NbVCrAl (Ama2)

NbVCrAl was derived from V2MoAl (Ama2) by replacing 50% of the V by Nb in an ordered pattern, then replacing Mo by Cr.

Method
We optimised the atoms and lattice with plane-wave r2SCAN in VASP, keeping the symmetry. For comparison we relaxed it with PBEsol (VASP) and the machine-learned potential SevenNet-0.

Computing times, on virtual CPUs of a shared Intel Xeon server
Method | k-points | One run
r2SCAN (VASP) | 8×8×8 | not given
r2SCAN (GPAW) | 8×8×8 | 5.5 min on 8 CPUs
PBEsol (VASP) | 8×8×8 | not given
v2-sregTM (VASP) | 8×8×8 | not given
SevenNet-0 | n/a | under 1 s on 1 CPU
One run is the wall time to compute the 8-atom cell from scratch, at fixed geometry with those k-points, plus any analysis of its bands, orbitals and charges, which differs between methods.

The properties listed below are for a state with no moment on Cr. The density of states is a broadened average over interpolated bands, and can be 20% or more from the value at the Fermi level itself. A review of the runs doubts the density of states, as the average over energy may be far from the value at the Fermi level itself, and can even change the other way.

Structure
The crystal is orthorhombic (Ama2). Its primitive cell in POSCAR format:
NbVCrAl
1.0
4.9097 0 0
0 3.3207 3.533
0 -3.3207 3.533
Al V Nb Cr
2 2 2 2
Direct
0.25 0.0118 0.4756
0.75 0.4756 0.0118
0 0.9845 0.9845
0.5 0.9845 0.9845
0.25 0.4847 0.7507
0.75 0.7507 0.4847
0.25 0.5211 0.2342
0.75 0.2342 0.5211

Properties
Formation energy (eV/atom): r2SCAN gives −0.027, PBEsol gives −0.075, SevenNet-0 gives −0.155
Volume per atom (Å³): r2SCAN gives 14.40, PBEsol gives 14.13, SevenNet-0 gives 14.71
Bulk modulus (GPa): SevenNet-0 gives 180
Density of states within 0.4 eV of E_F (states/eV per atom): r2SCAN gives 1.08, PBEsol gives 1.17

It has no band gap in r2SCAN, and the states at the Fermi level are mainly Cr d and V d.

Stability
At 0 K, SevenNet-0 finds no imaginary vibration in a supercell of 64 atoms.